Relaxed structures: Mg3Zn4O7

One point defect at a time was put into Mg3Zn4O7: O vacancy (site 1 of 7); O vacancy (site 4 of 7); Mg vacancy (site 2 of 3). The perfect cell has 42 atoms. Its lattice was held, and the atoms relaxed.

Mg3Zn4O7 (R3m), relaxed in PBE (VASP):
{"group": "R3m", "cell": {"a": 3.268, "c": 55.927}, "sites": [["Mg", "3a", 0, 0, 0.143], ["Mg", "3a", 0, 0, 0.4288], ["Mg", "3a", 0, 0, 0.7147], ["O", "3a", 0, 0, 0.1073], ["O", "3a", 0, 0, 0.2498], ["O", "3a", 0, 0, 0.3931], ["O", "3a", 0, 0, 0.5354], ["O", "3a", 0, 0, 0.6791], ["O", "3a", 0, 0, 0.8207], ["O", "3a", 0, 0, 0.9643], ["Zn", "3a", 0, 0, 0.0001], ["Zn", "3a", 0, 0, 0.2857], ["Zn", "3a", 0, 0, 0.5712], ["Zn", "3a", 0, 0, 0.8565]]}

A neutral O vacancy (site 1 of 7) in Mg3Zn4O7 (R3m), 42-atom cell, relaxed in PBE (VASP):
41
Lattice="0 5.6603 0 4.9019 2.8301 0 -1.634 -0.9434 -18.6423" pbc="T T T"
O 0.01 1.881 -16.671
O 3.257 1.88 -16.672
O 1.634 4.728 -16.671
Zn -0.011 -0.006 -16.005
Zn 1.634 2.841 -16.004
Zn 3.277 5.654 -16.004
O -0.002 -0.001 -13.99
O 1.634 2.833 -13.99
O 3.27 5.659 -13.99
Zn 1.634 0.944 -13.324
Zn 0 3.774 -13.316
Zn 3.268 3.773 -13.316
O 1.634 0.943 -11.307
O 0 3.774 -11.302
O 3.268 3.774 -11.302
Zn 0.001 1.886 -10.625
Zn 3.267 1.886 -10.626
Zn 1.634 4.718 -10.625
O 0.001 1.887 -8.611
O 3.268 1.887 -8.612
O 1.634 4.717 -8.611
Mg 0 0 -7.994
Mg 1.635 2.83 -7.994
Mg 3.268 5.661 -7.994
O -0.001 0 -5.985
O 1.635 2.83 -5.985
O 3.268 5.661 -5.985
Mg 1.632 0.942 -5.329
Mg 0.002 3.773 -5.328
Mg 3.268 3.776 -5.328
O 1.638 0.945 -3.32
O -0.004 3.776 -3.32
O 3.268 3.769 -3.32
Mg 3.268 1.887 -2.695
Mg 0 1.887 -2.641
Mg 1.634 4.717 -2.641
O 0 1.886 -0.656
O 1.634 4.717 -0.656
Zn 1.78 2.746 -0.033
Zn 4.755 2.745 -0.034
Zn 3.268 5.829 -0.033

A neutral O vacancy (site 4 of 7) in Mg3Zn4O7 (R3m), 42-atom cell, relaxed in PBE (VASP):
41
Lattice="0 5.6603 0 4.9019 2.8301 0 -1.634 -0.9434 -18.6423" pbc="T T T"
O 0.001 1.887 -16.649
O 3.268 1.887 -16.642
O 1.634 4.717 -16.649
Zn 0.003 0.002 -15.956
Zn 1.632 2.832 -15.957
Zn 3.269 5.657 -15.957
O 0.012 0.007 -13.953
O 1.624 2.837 -13.954
O 3.269 5.648 -13.954
Zn 1.653 0.954 -13.264
Zn -0.017 3.785 -13.264
Zn 3.269 3.753 -13.264
O 1.669 0.964 -11.258
O 3.268 3.733 -11.258
O -0.035 3.794 -11.258
Zn 0 1.886 -10.661
Zn 1.634 4.717 -10.661
Zn 3.268 1.886 -10.331
O 0 1.886 -8.623
O 1.634 4.717 -8.623
Mg 0.019 0.011 -8.044
Mg 1.614 2.841 -8.044
Mg 3.268 5.637 -8.044
O -0.011 -0.006 -6.051
O 1.644 2.824 -6.051
O 3.268 5.672 -6.051
Mg 1.63 0.941 -5.372
Mg 0.003 3.771 -5.372
Mg 3.268 3.777 -5.372
O 1.632 0.942 -3.38
O 0.001 3.772 -3.38
O 3.267 3.775 -3.38
Mg 0 1.886 -2.7
Mg 3.268 1.887 -2.704
Mg 1.633 4.717 -2.7
O 0 1.886 -0.712
O 3.269 1.887 -0.715
O 1.633 4.717 -0.712
Zn 1.634 2.83 -0.004
Zn 4.901 2.83 0.001
Zn 3.268 5.661 -0.004

A neutral Mg vacancy (site 2 of 3) in Mg3Zn4O7 (R3m), 42-atom cell, spin-polarized, relaxed in PBE (VASP):
41
Lattice="0 5.6603 0 4.9019 2.8301 0 -1.634 -0.9434 -18.6423" pbc="T T T"
O 0.002 1.888 -16.635
O 3.266 1.888 -16.635
O 1.634 4.714 -16.635
Zn 1.634 2.83 -15.981
Zn 0 5.66 -15.989
Zn 3.268 5.661 -15.989
O 1.633 2.83 -13.987
O 0.001 5.66 -13.992
O 3.268 5.661 -13.992
Zn -0.001 3.774 -13.321
Zn 3.269 3.774 -13.327
Zn 1.634 6.602 -13.321
O 1.634 0.943 -11.337
O -0.001 3.773 -11.337
O 3.268 3.773 -11.346
Zn -0.003 1.885 -10.648
Zn 3.267 1.89 -10.648
Zn 1.636 4.715 -10.648
O -0.013 1.879 -8.678
O 3.268 1.902 -8.678
O 1.647 4.709 -8.678
Mg 1.628 2.826 -8.03
Mg 0.006 5.657 -8.03
Mg 3.268 5.667 -8.03
O 1.361 2.673 -6.102
O 0.273 5.503 -6.102
O 3.268 5.975 -6.102
Mg 1.634 0.943 -5.257
Mg 0 3.774 -5.257
O 1.634 0.943 -3.284
O 0 3.774 -3.284
O 3.268 3.774 -3.03
Mg 0.011 1.893 -2.656
Mg 1.623 4.723 -2.656
Mg 3.268 7.535 -2.656
O 0.016 1.896 -0.64
O 1.618 4.727 -0.64
O 3.268 7.529 -0.64
Zn 1.649 2.839 -0.002
Zn 4.888 2.839 -0.002
Zn 3.268 5.644 -0.002
